ScNbMoGa (P4mm)

This crystal was modelled from TiNbMoGa (P4mm) by replacing Ti by Sc.

Structure relaxed by r2SCAN in our DFT code. Relaxed separately: the hybrid HSE06 (our DFT code), PBEsol (our DFT code) and the machine-learned potential PET-OMat-S.

Computing times, on virtual CPUs of a shared AMD EPYC server
Method | k-points | One run
r2SCAN (our DFT code) | 11×11×6 | 46 s on 1 CPU
r2SCAN (VASP) | 11×11×6 | not given
PBEsol (our DFT code) | 11×11×6 | 27 s on 1 CPU
r2SCAN-L (VASP) | 11×11×6 | not given
r2SCAN+rVV10 (VASP) | 11×11×6 | not given
HSE06 (our DFT code) | 9×9×5 | 59 s on 2 CPUs
HISS (our DFT code) | 9×9×5 | 78 s on 2 CPUs
PET-OMat-S | n/a | under 1 s on 1 CPU
PBEsol+DMFT (w2dynamics) | 14×14×8 | not given
One run is the wall time to compute the 4-atom cell from scratch, at fixed geometry with those k-points, plus any analysis of its bands, orbitals and charges, which differs between methods. DMFT's k-points and times are for primitive cells, which can have fewer atoms, and one run covers its bands and all the iterations of its loop.

The Fermi velocity is from interpolated bands, which at times puts it 10 to 20% too low. HSE06 tends to make a metal's bands too wide and its moments too large, so a GGA is often nearer to measurement. The density of states is a broadened average over interpolated bands, and can be 20% or more from the value at the Fermi level itself.

data_ScNbMoGa
_symmetry_space_group_name_H-M 'P4mm'
_symmetry_Int_Tables_number 99
_cell_length_a 3.344
_cell_length_b 3.344
_cell_length_c 6.287
_cell_angle_alpha 90
_cell_angle_beta 90
_cell_angle_gamma 90
loop_
_atom_site_label
_atom_site_fract_x
_atom_site_fract_y
_atom_site_fract_z
Sc1 0 0 0.0023
Ga1 0.5 0.5 0.2681
Nb1 0 0 0.5184
Mo1 0.5 0.5 0.7323

Property | Method and value
Formation energy (eV/atom) | r2SCAN gives −0.300, HSE06 gives −0.308, PBEsol gives −0.282, PET-OMat-S gives −0.253
Volume per atom (Å³) | r2SCAN gives 17.57, HSE06 gives 17.59, PBEsol gives 17.07, PET-OMat-S gives 17.77
Bulk modulus (GPa) | HSE06 gives 133, PBEsol gives 133, PET-OMat-S gives 118
Density of states at E_F (states/eV per atom) | r2SCAN gives 0.65, HSE06 gives 0.52, PBEsol gives 0.69
Shear modulus (GPa) | PBEsol gives 55, PET-OMat-S gives 53
Debye temperature from elasticity (K) | PBEsol gives 352, PET-OMat-S gives 350
Highest phonon at Γ (cm⁻¹) | r2SCAN gives 270, HSE06 gives 281, PBEsol gives 269, PET-OMat-S gives 252
Mean Fermi velocity (10⁵ m/s) | r2SCAN gives 3.4, HSE06 gives 4.1, PBEsol gives 3.1

It has no band gap in r2SCAN, and the states at the Fermi level are mainly Nb d and Mo d. It has none in HSE06 or HISS either. Dynamical mean-field theory (PBEsol+DMFT in w2dynamics; U = 3.2 eV and J = 0.53 eV on Mo d; U = 3 eV and J = 0.48 eV on Nb d) describes the paramagnet at 600 K. Such results depend on U and J. The paramagnet is a Fermi liquid. It has a mass enhancement of 1.1 and no large unscreened d moment.

At 0 K, r2SCAN finds no imaginary vibration at the zone centre.